Trigonal Ta2Cr2O11 from first principles

The starting structure is a calculated one from the Open Quantum Materials Database.

How was it computed?
The geometry is from r2SCAN+D3(BJ) (our DFT code, 500 eV cutoff) under symmetry constraints. Values from the hybrid HSE06+D3 (VASP) and rVV10 (our DFT code) follow a separate relaxation.

Computing times, on virtual CPUs of a shared AMD EPYC server
Method | k-points | One run
r2SCAN+D3(BJ) (our DFT code) | 6×6×6 | 54 s on 1 CPU
r2SCAN+D3(BJ) (VASP) | 6×6×6 | not given
rVV10 (our DFT code) | 6×6×6 | 32 s on 1 CPU
r2SCAN+rVV10 (our DFT code) | 6×6×6 | 58 s on 2 CPUs
TM (VASP) | 6×6×6 | not given
HSE06+D3 (VASP) | 3×3×3 | not given
N12-SX (VASP) | 3×3×3 | not given
One run is the wall time to compute the 15-atom cell from scratch, at fixed geometry with those k-points, plus any analysis of its bands, orbitals and charges, which differs between methods. Semilocal runs correct the energies, forces and stresses of HSE06+D3 (VASP) for a coarse k-mesh, and a single run's time leaves them out.

The properties listed below are for a state with no moment on Cr. HSE06+D3 (VASP): In tests on layered crystals, this functional mostly had a layer's own lattice within 1%, but put the layers 2 to 3% too far apart. The HSE06+D3 k-mesh is coarse, which can put its gap about 0.05 eV off.

Where are the atoms?
data_Ta2Cr2O11
_symmetry_space_group_name_H-M 'R-3m'
_symmetry_Int_Tables_number 166
_cell_length_a 5.524
_cell_length_b 5.524
_cell_length_c 24.162
_cell_angle_alpha 90
_cell_angle_beta 90
_cell_angle_gamma 120
loop_
_atom_site_label
_atom_site_fract_x
_atom_site_fract_y
_atom_site_fract_z
O1 0 0 0.3183
O2 0 0.5 0.5
O3 0.1689 0.3378 0.0723
Cr1 0 0 0.3831
Ta1 0 0 0.1242

Ta has 6 O at 1.90 to 2.05 Å; Cr has 4 O at 1.57 to 1.66 Å.

What is known of its stability?
At 0 K, rVV10 finds a vibration that is very soft or unstable.

What does the calculation predict?
Band gap (eV): r2SCAN+D3(BJ) gives 2.22, HSE06+D3 gives 3.20, rVV10 gives 1.83
Formation energy (eV/atom): r2SCAN+D3(BJ) gives −2.364, rVV10 gives −2.403
Volume per atom (Å³): r2SCAN+D3(BJ) gives 14.19, HSE06+D3 gives 14.58, rVV10 gives 14.53
Bulk modulus (GPa): rVV10 gives 46
Harmonic-mean electron mass (m_e): HSE06+D3 gives 0.938
Harmonic-mean hole mass (m_e): HSE06+D3 gives 2.01

In r2SCAN+D3(BJ) the valence edge is mainly O p; the conduction edge is mainly Cr d and Ta d.